Relaxed structures: Cd5HgS4Se2

In Cd5HgS4Se2, one Hg atom in 4 was replaced by Ag or Bi. All runs used one cell of 48 atoms, in which the atoms and the lattice relaxed.

Cd5HgS4Se2 (P3m1), relaxed in r2SCAN:
{"group": "P3m1", "cell": {"a": 4.228, "c": 20.646}, "sites": [["Cd", "1a", 0, 0, 0.1593], ["Cd", "1a", 0, 0, 0.836], ["Cd", "1c", "2/3", "1/3", 0.3349], ["Cd", "1c", "2/3", "1/3", 0.6746], ["Cd", "1c", "2/3", "1/3", 0.9976], ["Hg", "1a", 0, 0, 0.4983], ["S", "1a", 0, 0, 0.9597], ["S", "1c", "2/3", "1/3", 0.1213], ["S", "1c", "2/3", "1/3", 0.4583], ["S", "1c", "2/3", "1/3", 0.798], ["Se", "1a", 0, 0, 0.2881], ["Se", "1a", 0, 0, 0.628]]}

Ag substituting for Hg in Cd5HgS4Se2 (P3m1), 1 in 4, spin-polarized, relaxed in r2SCAN:
{"group": "P3m1", "cell": {"a": 8.424, "c": 20.674}, "sites": [["Ag", "1a", 0, 0, 0.4953], ["Cd", "1a", 0, 0, 0.1599], ["Cd", "1a", 0, 0, 0.8362], ["Cd", "1b", "1/3", "2/3", 0.3371], ["Cd", "1b", "1/3", "2/3", 0.6729], ["Cd", "1b", "1/3", "2/3", 0.9979], ["Cd", "3d", 0.0001, 0.5, 0.1598], ["Cd", "3d", 0.0006, 0.5003, 0.8359], ["Cd", "3d", 0.3273, 0.1637, 0.6747], ["Cd", "3d", 0.3335, 0.1667, 0.9978], ["Cd", "3d", 0.334, 0.167, 0.3367], ["Hg", "3d", 0.5031, 0.0061, 0.4973], ["S", "1a", 0, 0, 0.9597], ["S", "1b", "1/3", "2/3", 0.1214], ["S", "1b", "1/3", "2/3", 0.46], ["S", "1b", "1/3", "2/3", 0.7966], ["S", "3d", 0.0002, 0.5001, 0.9594], ["S", "3d", 0.3286, 0.1643, 0.459], ["S", "3d", 0.3333, 0.1667, 0.7979], ["S", "3d", 0.3334, 0.1667, 0.1214], ["Se", "1a", 0, 0, 0.2885], ["Se", "1a", 0, 0, 0.6241], ["Se", "3d", 0.0005, 0.5003, 0.2885], ["Se", "3d", 0.501, 0.002, 0.6273]]}

Ag substituting for Hg in Cd5HgS4Se2 (P3m1), 1 in 4, spin-polarized, relaxed in PBEsol:
{"group": "P3m1", "cell": {"a": 8.342, "c": 20.503}, "sites": [["Ag", "1a", 0, 0, 0.495], ["Cd", "1a", 0, 0, 0.1599], ["Cd", "1a", 0, 0, 0.8364], ["Cd", "1b", "1/3", "2/3", 0.3373], ["Cd", "1b", "1/3", "2/3", 0.673], ["Cd", "1b", "1/3", "2/3", 0.998], ["Cd", "3d", 0, 0.5, 0.1599], ["Cd", "3d", 0.0007, 0.5003, 0.8358], ["Cd", "3d", 0.3269, 0.1634, 0.6748], ["Cd", "3d", 0.3336, 0.1668, 0.9979], ["Cd", "3d", 0.3338, 0.1669, 0.3372], ["Hg", "3d", 0.5031, 0.0063, 0.4968], ["S", "1a", 0, 0, 0.9597], ["S", "1b", "1/3", "2/3", 0.1214], ["S", "1b", "1/3", "2/3", 0.4601], ["S", "1b", "1/3", "2/3", 0.7965], ["S", "3d", 0.0002, 0.5001, 0.9593], ["S", "3d", 0.3267, 0.1633, 0.4593], ["S", "3d", 0.3332, 0.1666, 0.7978], ["S", "3d", 0.3334, 0.1667, 0.1214], ["Se", "1a", 0, 0, 0.2885], ["Se", "1a", 0, 0, 0.6229], ["Se", "3d", 0.0003, 0.5001, 0.2886], ["Se", "3d", 0.5011, 0.0022, 0.6269]]}

Bi substituting for Hg in Cd5HgS4Se2 (P3m1), 1 in 4, relaxed in r2SCAN:
{"group": "P3m1", "cell": {"a": 8.489, "c": 20.824}, "sites": [["Bi", "1a", 0, 0, 0.4941], ["Cd", "1a", 0, 0, 0.1578], ["Cd", "1a", 0, 0, 0.8368], ["Cd", "1b", "1/3", "2/3", 0.3332], ["Cd", "1b", "1/3", "2/3", 0.6776], ["Cd", "1b", "1/3", "2/3", 0.9975], ["Cd", "3d", 0.0002, 0.5001, 0.1567], ["Cd", "3d", 0.0007, 0.5004, 0.8384], ["Cd", "3d", 0.3325, 0.1662, 0.9976], ["Cd", "3d", 0.3362, 0.1681, 0.3296], ["Cd", "3d", 0.3381, 0.169, 0.6789], ["Hg", "3d", 0.0086, 0.5043, 0.5016], ["S", "1a", 0, 0, 0.9598], ["S", "1b", "1/3", "2/3", 0.1203], ["S", "1b", "1/3", "2/3", 0.4559], ["S", "1b", "1/3", "2/3", 0.8], ["S", "3d", 0.3329, 0.1664, 0.1205], ["S", "3d", 0.3346, 0.1673, 0.8007], ["S", "3d", 0.3476, 0.1738, 0.4533], ["S", "3d", 0.5, 0.0001, 0.9608], ["Se", "1a", 0, 0, 0.2865], ["Se", "1a", 0, 0, 0.6363], ["Se", "3d", 0, 0.5, 0.6301], ["Se", "3d", 0.0024, 0.5012, 0.2852]]}

Bi substituting for Hg in Cd5HgS4Se2 (P3m1), 1 in 4, relaxed in PBEsol:
{"group": "P3m1", "cell": {"a": 8.411, "c": 20.635}, "sites": [["Bi", "1a", 0, 0, 0.4941], ["Cd", "1a", 0, 0, 0.158], ["Cd", "1a", 0, 0, 0.8368], ["Cd", "1b", "1/3", "2/3", 0.3334], ["Cd", "1b", "1/3", "2/3", 0.6781], ["Cd", "1b", "1/3", "2/3", 0.9974], ["Cd", "3d", 0.0002, 0.5001, 0.1567], ["Cd", "3d", 0.0004, 0.5002, 0.8382], ["Cd", "3d", 0.3325, 0.1662, 0.9976], ["Cd", "3d", 0.3364, 0.1682, 0.3302], ["Cd", "3d", 0.3385, 0.1692, 0.6787], ["Hg", "3d", 0.0087, 0.5044, 0.5014], ["S", "1a", 0, 0, 0.9597], ["S", "1b", "1/3", "2/3", 0.1202], ["S", "1b", "1/3", "2/3", 0.456], ["S", "1b", "1/3", "2/3", 0.8002], ["S", "3d", 0.3328, 0.1664, 0.1206], ["S", "3d", 0.3344, 0.1672, 0.8004], ["S", "3d", 0.3509, 0.1755, 0.4537], ["S", "3d", 0.5001, 0.0002, 0.9607], ["Se", "1a", 0, 0, 0.2869], ["Se", "1a", 0, 0, 0.6355], ["Se", "3d", 0.0006, 0.5003, 0.6299], ["Se", "3d", 0.0024, 0.5012, 0.2852]]}
